SrO4 (P2/m)

This crystal was built from CaO4 (P2/m) by replacing Ca by Sr.

Structure relaxed by rVV10 in our DFT code. Relaxed separately: r2SCAN+D3(BJ) (our DFT code).

Computing times, on virtual CPUs of a shared AMD EPYC server
Method | k-points | One run
rVV10 (our DFT code) | 12×12×7 | 41 s on 1 CPU
r2SCAN+D3(BJ) (our DFT code) | 12×12×7 | 36 s on 1 CPU
One run is the wall time to compute the 5-atom cell from scratch, at fixed geometry with those k-points, plus any analysis of its bands, orbitals and charges, which differs between methods.

The density of states is a broadened average over interpolated bands, and can be 20% or more from the value at the Fermi level itself. The geometry comes from the rVV10 functional, which tends to make lattice constants too large, by up to about 3%.

The crystal is monoclinic (P2/m). Its primitive cell in JSON:
{"lattice_angstrom": [[3.484, 0.0, -0.0247], [0.0, 3.5292, 0.0], [-0.3139, 0.0, 6.0756]], "species": ["O", "O", "O", "O", "Sr"], "fractional": [[0.1368, 0.0, 0.4361], [0.8632, 0.0, 0.5639], [0.4847, 0.5, 0.8768], [0.5153, 0.5, 0.1232], [0.0, 0.0, 0.0]]}

Property | rVV10 | r2SCAN+D3(BJ)
Formation energy (eV/atom) | −1.143 | −1.023
Volume per atom (Å³) | 14.94 | 14.63
Density of states at E_F (states/eV per atom) | 1.18 | 1.22
Highest phonon at Γ (cm⁻¹) | 1286 | 1407

It has no band gap in rVV10, and the states at the Fermi level are mainly O p. Local-orbital LDA in the program SIESTA disagrees on the volume per atom, giving 13.54 Å³. The hybrid HSE06+D3(BJ) in our DFT code has no result, as it relaxes the parent to another structure. The hybrid HSE06+D3(BJ) in the program VASP has no result, as it failed a test of convergence.

At 0 K, rVV10 finds it unstable, with imaginary vibration at the zone centre (down to 34i cm⁻¹), though local-orbital LDA in the program SIESTA finds no imaginary vibration at the zone centre.